TiIr2Al3 (P-3m1)

This crystal was built from TiNi2Al3 (P-3m1; itself made from Al by substitution) by replacing Ni by Ir.

PBE: plane-wave DFT (VASP), gave the structure
MACE-MPA-0: machine-learned potential, relaxed for itself

Computing times, on virtual CPUs of a shared server
Method | k-points | One run
PBE (VASP) | 15×15×3 | 65 s on 1 CPU
MACE-MPA-0 | n/a | under 1 s on 1 CPU
One run is the wall time to compute the 6-atom cell from scratch, at fixed geometry with those k-points, plus any analysis of its bands, orbitals and charges, which differs between methods.

The density of states is a broadened average over interpolated bands, and can be 20% or more from the value at the Fermi level itself.

Trigonal, P-3m1 (No. 164), with a = 2.875 Å, c = 12.735 Å
Al 1b (0, 0, 1/2), 2d (2/3, 1/3, 0.1826)
Ti 1a (0, 0, 0)
Ir 2d (1/3, 2/3, 0.3422)

Property | PBE | MACE-MPA-0
Formation energy (eV/atom) | −0.463 | −0.491
Volume per atom (Å³) | 15.19 | 14.99
Bulk modulus (GPa) | n/a | 145
Density of states at E_F (states/eV per atom) | 0.63 | n/a

It has no band gap in PBE, and the states at the Fermi level are mainly Ir d and Ti d.

At 0 K, MACE-MPA-0 finds no imaginary vibration in a supercell of 24 atoms.